PtTaF6 (Fm-3m)

This crystal was built from PdTaF6 (Fm-3m) by replacing Pd by Pt.

Method
r2SCAN: meta-GGA DFT (our DFT code), gave the structure
PBEsol: plane-wave DFT (GPAW), relaxed for itself
MACE-MPA-0: machine-learned potential, relaxed for itself
LDA: plane-wave DFT (our DFT code), relaxed for itself

Computing times, on virtual CPUs of a shared Intel Xeon server
Method | k-points | One run
r2SCAN (our DFT code) | 7×7×7 | 65 s on 1 CPU
r2SCAN (GPAW) | 7×7×7 | not given
PBEsol (GPAW) | 7×7×7 | not given
LDA (our DFT code) | 7×7×7 | 25 s on 1 CPU
rMS-RPBEl (VASP) | 7×7×7 | not given
r2SCAN+rVV10 (our DFT code) | 7×7×7 | 39 s on 1 CPU
MACE-MPA-0 | n/a | 1.6 s on 1 CPU
One run is the wall time to compute the 8-atom cell from scratch, at fixed geometry with those k-points, plus any analysis of its bands, orbitals and charges, which differs between methods.

A machine-learned potential finds that this structure, once disturbed, distorts and gains at least 43 meV per atom. The density of states is a broadened average over interpolated bands, and can be 20% or more from the value at the Fermi level itself.

Properties
Property | Method and value
Formation energy (eV/atom) | r2SCAN gives −2.392, PBEsol gives −2.148, LDA gives −2.296
Volume per atom (Å³) | r2SCAN gives 20.26, PBEsol gives 19.78, MACE-MPA-0 gives 21.33, LDA gives 18.78
Density of states at E_F (states/eV per atom) | r2SCAN gives 1.03, PBEsol gives 0.93, LDA gives 0.87

It has no band gap in r2SCAN, and the states at the Fermi level are mainly Pt d. The hybrid HSE06 in our DFT code has no result, as its electronic state failed the program's own checks. The hybrid HSE06 in the program VASP has no result, as it failed a test of convergence.

Stability
At 0 K, MACE-MPA-0 finds it unstable against strain.

Structure
The crystal is cubic (Fm-3m). Its primitive cell in extended XYZ format, in Å:
8
Lattice="0 4.3272 4.3272 4.3272 0 4.3272 4.3272 4.3272 0" pbc="T T T"
F 2.418 4.327 4.327
F 6.236 4.327 4.327
F 4.327 2.418 4.327
F 4.327 6.236 4.327
F 4.327 4.327 2.418
F 4.327 4.327 6.236
Pt 0 0 0
Ta 4.327 4.327 4.327